Tb5Ni2Sb (I4/mcm)

The starting structure is Materials Project mp-1208414.

Method
VASP relaxed the atoms and the lattice in PBE, with PBE PAW potentials (Ni_pv, Sb, Tb_3), a 520 eV cutoff, Gaussian smearing of 0.1 eV and 5×5×5 k-points along the computed cell's own vectors. The spins are collinear and spin–orbit coupling is left out, so no moment has an orbital part. An atom's moment is the part within a sphere round it, so the atoms' moments needn't add up to the cell's.

Computing times, on virtual CPUs of a shared Intel Xeon server
Method | k-points | Work | Runs | Total CPU time
PBE (VASP) | 5×5×5 | 1 cell of 16 atoms, relaxed | 5 | 4.2 h
A total includes any relaxation, mostly from another method's geometry, and further runs for band edges, spin states, other properties or references, whose cells and meshes can differ.

The 4f electrons of Tb are frozen in the core, as in Tb³⁺, so no computed moment includes theirs. By Hund's rules the free ion has 9 μB, from spin and orbit together, and a crystal's field can lower that. The PBE formation energy is against the pure elements, each relaxed by the same method, and has no fitted corrections. In a test on known compounds, such values lay typically 0.05 eV per atom from measured enthalpies, and over 0.18 in one case of ten. It doesn't show whether the crystal is stable against other compounds.

Structure
The crystal is tetragonal (I4/mcm). Its 16-atom cell in JSON:
{"lattice_angstrom": [[-3.8442, 3.8442, 6.6537], [3.8442, -3.8442, 6.6537], [3.8442, 3.8442, -6.6537]], "species": ["Ni", "Ni", "Ni", "Ni", "Sb", "Sb", "Tb", "Tb", "Tb", "Tb", "Tb", "Tb", "Tb", "Tb", "Tb", "Tb"], "fractional": [[0.1299, 0.6299, 0.7597], [0.8701, 0.3701, 0.2403], [0.6299, 0.8701, 0.5], [0.3701, 0.1299, 0.5], [0.25, 0.25, 0.0], [0.75, 0.75, 0.0], [0.0, 0.0, 0.0], [0.5, 0.5, 0.0], [0.794, 0.294, 0.8144], [0.206, 0.706, 0.1856], [0.4796, 0.9796, 0.1856], [0.294, 0.4796, 0.5], [0.0204, 0.206, 0.5], [0.5204, 0.0204, 0.8144], [0.706, 0.5204, 0.5], [0.9796, 0.794, 0.5]]}

Spin moments in μB, without the 4f electrons of Tb, in the same order of atoms:
PBE: 0.00 0.00 0.00 0.00 0.00 0.00 0.00 0.00 0.00 0.00 0.00 0.00 0.00 0.00 0.00 0.00

Results
Property | Method and value
Net spin moment of the 16-atom cell, without the 4f electrons of Tb | PBE gives 0.00 μB
Formation energy | PBE gives −0.530 eV/atom
Volume | PBE gives 24.58 Å³ per atom

In PBE the state given has no atom with a moment of 0.1 μB or more, and no gap or one of under 0.1 eV. Its spins started with sizes of 1.5 μB on Ni. The crystal was first relaxed from a start with parallel spins, and two other patterns of signs were then tried at that geometry. Both ended with much the same moments as the first. An order that wasn't tried may lie lower. The relaxation kept the symmetry of the atoms and their starting spins. Any distortions of under 0.02 Å were then averaged out.